Fe4GaAlB4 (Cmmm)

The starting structure is that of Fe2AlB2 (Cmmm), with half of the Al replaced by Ga in one ordered arrangement.

Method
We optimised the atoms and lattice with plane-wave PBE in VASP, keeping the symmetry. We then ran SCAN (VASP) on the result.

Computing times, on virtual CPUs of a shared server
Method | k-points | One run
PBE (VASP) | 11×11×6 | 2.3 min on 6 CPUs
SCAN (VASP) | 11×11×6 | 3.1 min on 12 CPUs
One run is the wall time to compute the 10-atom cell from scratch, at fixed geometry with those k-points, plus any analysis of its bands, orbitals and charges, which differs between methods.

The density of states is a broadened average over interpolated bands, and can be 20% or more from the value at the Fermi level itself. The spins were started parallel.

Structure
The crystal is orthorhombic, Cmmm (No. 65), with a = 2.930 Å, b = 11.012 Å, c = 5.724 Å. Its sites are B 4i (0, 0.2063, 0), 4j (0, 0.2078, 1/2); Al 2a (0, 0, 0); Fe 8n (0, 0.3530, 0.248); Ga 2d (0, 0, 1/2).

Properties
Formation energy (eV/atom): PBE gives −0.324
Spin moment per atom (μB): PBE gives 0.54, SCAN gives 0.60
Volume per atom (Å³): PBE gives 9.23
Density of states at E_F (states/eV per atom): PBE gives 0.37, SCAN gives 0.17

It has no band gap in PBE, and the states at the Fermi level are mainly Fe d.